Relaxed structures: AuAg

The crystal structure of AuAg was changed from CuPt type to P-6m2 or CsCl type. The composition was held, and the atoms and the lattice relaxed within each structure's symmetry.

AuAg (P-6m2), relaxed in PBE (GPAW):
{"group": "P-6m2", "cell": {"a": 2.927, "c": 4.847}, "sites": [["Ag", "1b", 0, 0, 0.5], ["Au", "1e", "2/3", "1/3", 0]]}
